Relaxed structures: PtSn4

Films of PtSn4 with (001) faces were cut to different thicknesses. Each has the bulk's composition, and bare surfaces. The in-plane lattice was held at the bulk's, and all atoms relaxed.

The (001) surface of PtSn4 (Ccce), 9.6 Å film, relaxed in PBEsol:
15
Lattice="6.426 0 0 -3.213 5.6804 0 0 0 21.5546" pbc="T T F"
Sn 4.469 1.186 6.48
Sn -1.256 4.494 6.48
Pt 0 0 7.807
Sn 2.227 1.432 8.507
Sn 0.987 4.248 8.507
Sn 5.276 1.449 9.748
Sn -2.063 4.232 9.748
Pt 3.213 0 10.777
Sn 1.15 1.449 11.806
Sn 2.063 4.232 11.806
Sn 4.2 1.432 13.048
Sn -0.986 4.248 13.048
Pt 0 0 13.748
Sn 1.957 1.186 15.075
Sn 1.256 4.494 15.075

The (001) surface of PtSn4 (Ccce), 9.6 Å film, relaxed in r2SCAN:
15
Lattice="6.4611 0 0 -3.2305 5.7312 0 0 0 21.5546" pbc="T T F"
Sn 4.472 1.095 6.424
Sn -1.241 4.636 6.424
Pt 0 0 7.814
Sn 2.237 1.447 8.475
Sn 0.994 4.284 8.475
Sn 5.274 1.457 9.73
Sn -2.043 4.274 9.73
Pt 3.231 0 10.777
Sn 1.188 1.457 11.824
Sn 2.043 4.274 11.824
Sn 4.224 1.447 13.08
Sn -0.993 4.284 13.08
Pt 0 0 13.74
Sn 1.99 1.095 15.13
Sn 1.241 4.636 15.13
